Relaxed structures: PdAgCuIn

In PdAgCuIn, every In atom was replaced by Sb or Bi. Each began in the structure of PdAgCuIn, and the atoms and the lattice relaxed within its symmetry.

PdAgCuIn (P3m1), relaxed in PBEsol (VASP):
{"group": "P3m1", "cell": {"a": 2.977, "c": 8.442}, "sites": [["Ag", "1a", 0, 0, 0.4903], ["Cu", "1b", "1/3", "2/3", 0.2526], ["In", "1a", 0, 0, 0.0047], ["Pd", "1b", "1/3", "2/3", 0.7524]]}

PdAgCuBi (P3m1), unstable to distortion according to a learned potential, relaxed in PBEsol (VASP):
{"group": "P3m1", "cell": {"a": 3.223, "c": 8.154}, "sites": [["Ag", "1a", 0, 0, 0.4903], ["Bi", "1a", 0, 0, 0.0011], ["Cu", "1b", "1/3", "2/3", 0.2669], ["Pd", "1b", "1/3", "2/3", 0.7417]]}

PdAgCuBi (P3m1), held on the lattice of PdAgCuIn, relaxed in PBEsol (VASP):
{"group": "P3m1", "cell": {"a": 2.977, "c": 8.443}, "sites": [["Ag", "1a", 0, 0, 0.49], ["Bi", "1a", 0, 0, 0.0039], ["Cu", "1b", "1/3", "2/3", 0.2658], ["Pd", "1b", "1/3", "2/3", 0.7403]]}
